Crystal record: MnFe5Pd2 (I4/mmm)

This crystal was modelled from MnFe5Co2 (I4/mmm; itself made from Fe5Co3 by substitution) by replacing Co by Pd.

Structure relaxed by PBEsol in the program VASP. Relaxed separately: the machine-learned potential PET-OMat-S.

Computing times, on virtual CPUs of a shared Intel Xeon server
Method | k-points | One run
PBEsol (VASP) | 9×9×9 | not given
LAK (VASP) | 9×9×9 | not given
PET-OMat-S | n/a | under 1 s on 1 CPU
PBEsol+DMFT (w2dynamics) | 10×10×10 | 11 min on 16 CPUs
One run is the wall time to compute the 8-atom cell from scratch, at fixed geometry with those k-points, plus any analysis of its bands, orbitals and charges, which differs between methods. DMFT's k-points and times are for primitive cells, which can have fewer atoms, and one run covers its bands and all the iterations of its loop.

The cell's proportions changed by 53% as it relaxed. The formation energy's elemental references include antiferromagnetic fcc Mn. The anisotropy is the energy with the spins across an axis, as a mean over such directions, less that with them along it. Here that axis is the crystal's main axis of symmetry. It is the spin-orbit part alone, with no dipolar or shape energy, for a perfectly ordered crystal at 0 K, from the magnetic force theorem on a finer k-mesh than the one listed (in the first method, 17×17×17). In tests on 17 metals, PBEsol gave the measured sign for 16, but came within a factor of two for only 10. Bulk MnFe5Pd2 was computed with parallel spins. At its relaxed geometry under PBEsol, one antiparallel start ends about 85 meV per magnetic atom higher, and no other order was tried.

The crystal is tetragonal (I4/mmm). Its primitive cell in POSCAR format:
MnFe5Pd2
1.0
-2.5472 2.5472 3.8731
2.5472 -2.5472 3.8731
2.5472 2.5472 -3.8731
Mn Fe Pd
1 5 2
Direct
0.5 0.5 0
0 0 0
0 0 0.5
0 0.5 0
0.5 0 0
0.5 0.5 0.5
0 0.5 0.5
0.5 0 0.5

Property | PBEsol | PET-OMat-S
Formation energy (eV/atom) | 0.138 | 0.087
Spin moment per atom (μB) | 2.16 | n/a
Volume per atom (Å³) | 12.57 | 13.02
Magnetocrystalline anisotropy (positive for an easy axis), in meV/atom | −0.066 | n/a

It has no band gap in PBEsol, and the states at the Fermi level are mainly Fe d. Dynamical mean-field theory (PBEsol+DMFT in w2dynamics; U = 6.6 eV and J = 0.82 eV on Fe d; U = 6 eV and J = 0.76 eV on Mn d; U = 5.1 eV and J = 0.7 eV on Pd d) describes the paramagnet at 600 K. Such results depend on U and J. The paramagnet is a bad metal, in which d electrons of Mn and Fe scatter too strongly to form quasiparticles, so it has no mass enhancement. It has unscreened d moments of up to 3.4 μB.

At 0 K, PET-OMat-S finds it unstable, with imaginary vibration in a supercell of 64 atoms (down to 44i cm⁻¹). In PBEsol it is unstable against its elements.